Relaxed structures: BaSrHf2O6

Shear strain was applied to BaSrHf2O6 between [110] and [001]. The strain is the decrease of the right angle between them, in hundredths of a radian. Only the atoms relaxed in the strained cells.

BaSrHf2O6 (P4/mmm), +1.2% shear strain between [110] and [001], relaxed in r2SCAN (VASP):
{"group": "C2/m", "cell": {"a": 5.847, "b": 5.847, "c": 8.268, "beta": 90.69}, "sites": [["Ba", "2b", 0, 0.5, 0], ["Hf", "4i", 0.0004, 0, 0.2533], ["O", "2a", 0, 0, 0], ["O", "2c", 0, 0, 0.5], ["O", "8j", 0.2492, 0.2504, 0.7436], ["Sr", "2d", 0, 0.5, 0.5]]}

BaSrHf2O6 (P4/mmm), +1.2% shear strain between [110] and [001], relaxed in PBEsol (VASP):
{"group": "C2/m", "cell": {"a": 5.828, "b": 5.828, "c": 8.241, "beta": 90.69}, "sites": [["Ba", "2b", 0, 0.5, 0], ["Hf", "4i", 0.0006, 0, 0.2528], ["O", "2a", 0, 0, 0], ["O", "2c", 0, 0, 0.5], ["O", "8j", 0.2489, 0.2506, 0.7443], ["Sr", "2d", 0, 0.5, 0.5]]}

BaSrHf2O6 (P4/mmm), +2.4% shear strain between [110] and [001], relaxed in r2SCAN (VASP):
{"group": "C2/m", "cell": {"a": 5.847, "b": 5.847, "c": 8.269, "beta": 91.38}, "sites": [["Ba", "2c", 0, 0, 0.5], ["Hf", "4i", 0.0008, 0.5, 0.7533], ["O", "2b", 0, 0.5, 0], ["O", "2d", 0, 0.5, 0.5], ["O", "8j", 0.2486, 0.2492, 0.2436], ["Sr", "2a", 0, 0, 0]]}

BaSrHf2O6 (P4/mmm), +2.4% shear strain between [110] and [001], relaxed in PBEsol (VASP):
{"group": "C2/m", "cell": {"a": 5.828, "b": 5.828, "c": 8.241, "beta": 91.38}, "sites": [["Ba", "2c", 0, 0, 0.5], ["Hf", "4i", 0.0012, 0.5, 0.7528], ["O", "2b", 0, 0.5, 0], ["O", "2d", 0, 0.5, 0.5], ["O", "8j", 0.2477, 0.2488, 0.2443], ["Sr", "2a", 0, 0, 0]]}

BaSrHf2O6 (P4/mmm), +3.6% shear strain between [110] and [001], relaxed in r2SCAN (VASP):
{"group": "C2/m", "cell": {"a": 5.848, "b": 5.847, "c": 8.27, "beta": 92.06}, "sites": [["Ba", "2c", 0, 0, 0.5], ["Hf", "4i", 0.0012, 0.5, 0.7533], ["O", "2b", 0, 0.5, 0], ["O", "2d", 0, 0.5, 0.5], ["O", "8j", 0.2478, 0.2488, 0.2436], ["Sr", "2a", 0, 0, 0]]}

BaSrHf2O6 (P4/mmm), +3.6% shear strain between [110] and [001], relaxed in PBEsol (VASP):
{"group": "C2/m", "cell": {"a": 5.829, "b": 5.828, "c": 8.242, "beta": 92.06}, "sites": [["Ba", "2c", 0, 0, 0.5], ["Hf", "4i", 0.0016, 0.5, 0.7528], ["O", "2b", 0, 0.5, 0], ["O", "2d", 0, 0.5, 0.5], ["O", "8j", 0.2467, 0.2483, 0.2444], ["Sr", "2a", 0, 0, 0]]}
